Relaxed structures: TiCo3

Biaxial strain was applied to TiCo3 in the (110) plane. Positive strain is tensile. The atoms and the rest of the lattice relaxed, so that the only stress is the imposed one.

TiCo3 (Pm-3m), spin-polarized, relaxed in MS-B86bl (VASP) (doubtful):
{"group": "Pm-3m", "cell": {"a": 3.589}, "sites": [["Co", "3c", 0, 0.5, 0.5], ["Ti", "1a", 0, 0, 0]]}

TiCo3 (Pm-3m), -2.4% biaxial strain in the (110) plane, spin-polarized, relaxed in r2SCAN (our DFT code) (doubtful):
{"group": "Cmmm", "cell": {"a": 4.95, "b": 5.169, "c": 3.5}, "sites": [["Co", "2b", 0, 0.5, 0], ["Co", "4f", 0.25, 0.25, 0.5], ["Ti", "2a", 0, 0, 0]]}

TiCo3 (Pm-3m), -2.4% biaxial strain in the (110) plane, spin-polarized, relaxed in PBEsol (our DFT code) (doubtful: the cells may be in different spin or electronic states, so their differences needn't come from the stated change):
{"group": "Cmmm", "cell": {"a": 4.897, "b": 5.052, "c": 3.463}, "sites": [["Co", "2b", 0, 0.5, 0], ["Co", "4f", 0.25, 0.25, 0.5], ["Ti", "2a", 0, 0, 0]]}

TiCo3 (Pm-3m), -2.4% biaxial strain in the (110) plane, spin-polarized, relaxed in MS-B86bl (VASP) (doubtful):
{"group": "Cmmm", "cell": {"a": 4.953, "b": 5.173, "c": 3.503}, "sites": [["Co", "2b", 0, 0.5, 0], ["Co", "4f", 0.25, 0.25, 0.5], ["Ti", "2a", 0, 0, 0]]}

TiCo3 (Pm-3m), -1.2% biaxial strain in the (110) plane, spin-polarized, relaxed in r2SCAN (our DFT code) (doubtful):
{"group": "Cmmm", "cell": {"a": 5.011, "b": 5.118, "c": 3.543}, "sites": [["Co", "2b", 0, 0.5, 0], ["Co", "4f", 0.25, 0.25, 0.5], ["Ti", "2a", 0, 0, 0]]}

TiCo3 (Pm-3m), -1.2% biaxial strain in the (110) plane, spin-polarized, relaxed in MS-B86bl (VASP) (doubtful):
{"group": "Cmmm", "cell": {"a": 5.014, "b": 5.122, "c": 3.546}, "sites": [["Co", "2b", 0, 0.5, 0], ["Co", "4f", 0.25, 0.25, 0.5], ["Ti", "2a", 0, 0, 0]]}

TiCo3 (Pm-3m), +1.2% biaxial strain in the (110) plane, spin-polarized, relaxed in r2SCAN (our DFT code) (doubtful):
{"group": "Cmmm", "cell": {"a": 5.029, "b": 5.132, "c": 3.629}, "sites": [["Co", "2b", 0, 0.5, 0], ["Co", "4f", 0.25, 0.25, 0.5], ["Ti", "2a", 0, 0, 0]]}

TiCo3 (Pm-3m), +1.2% biaxial strain in the (110) plane, spin-polarized, relaxed in PBEsol (our DFT code):
{"group": "Cmmm", "cell": {"a": 4.981, "b": 5.077, "c": 3.59}, "sites": [["Co", "2b", 0, 0.5, 0], ["Co", "4f", 0.25, 0.25, 0.5], ["Ti", "2a", 0, 0, 0]]}

TiCo3 (Pm-3m), +1.2% biaxial strain in the (110) plane, spin-polarized, relaxed in MS-B86bl (VASP) (doubtful):
{"group": "Cmmm", "cell": {"a": 5.035, "b": 5.136, "c": 3.632}, "sites": [["Co", "2b", 0, 0.5, 0], ["Co", "4f", 0.25, 0.25, 0.5], ["Ti", "2a", 0, 0, 0]]}

TiCo3 (Pm-3m), +2.4% biaxial strain in the (110) plane, spin-polarized, relaxed in r2SCAN (our DFT code) (doubtful):
{"group": "Cmmm", "cell": {"a": 4.99, "b": 5.193, "c": 3.672}, "sites": [["Co", "2b", 0, 0.5, 0], ["Co", "4f", 0.25, 0.25, 0.5], ["Ti", "2a", 0, 0, 0]]}

TiCo3 (Pm-3m), +2.4% biaxial strain in the (110) plane, spin-polarized, relaxed in PBEsol (our DFT code):
{"group": "Cmmm", "cell": {"a": 4.941, "b": 5.138, "c": 3.633}, "sites": [["Co", "2b", 0, 0.5, 0], ["Co", "4f", 0.25, 0.25, 0.5], ["Ti", "2a", 0, 0, 0]]}

TiCo3 (Pm-3m), +2.4% biaxial strain in the (110) plane, spin-polarized, relaxed in MS-B86bl (VASP) (doubtful):
{"group": "Cmmm", "cell": {"a": 5.003, "b": 5.197, "c": 3.675}, "sites": [["Co", "2b", 0, 0.5, 0], ["Co", "4f", 0.25, 0.25, 0.5], ["Ti", "2a", 0, 0, 0]]}

TiCo3 (Pm-3m), +2.4% biaxial strain in the (110) plane, other dimensions held, spin-polarized, relaxed in r2SCAN (our DFT code) (doubtful):
{"group": "Cmmm", "cell": {"a": 5.071, "b": 5.193, "c": 3.672}, "sites": [["Co", "2b", 0, 0.5, 0], ["Co", "4f", 0.25, 0.25, 0.5], ["Ti", "2a", 0, 0, 0]]}

TiCo3 (Pm-3m), +2.4% biaxial strain in the (110) plane, other dimensions held, spin-polarized, relaxed in PBEsol (our DFT code):
{"group": "Cmmm", "cell": {"a": 5.017, "b": 5.138, "c": 3.633}, "sites": [["Co", "2b", 0, 0.5, 0], ["Co", "4f", 0.25, 0.25, 0.5], ["Ti", "2a", 0, 0, 0]]}

TiCo3 (Pm-3m), +2.4% biaxial strain in the (110) plane, other dimensions held, spin-polarized, relaxed in MS-B86bl (VASP) (doubtful):
{"group": "Cmmm", "cell": {"a": 5.075, "b": 5.197, "c": 3.675}, "sites": [["Co", "2b", 0, 0.5, 0], ["Co", "4f", 0.25, 0.25, 0.5], ["Ti", "2a", 0, 0, 0]]}
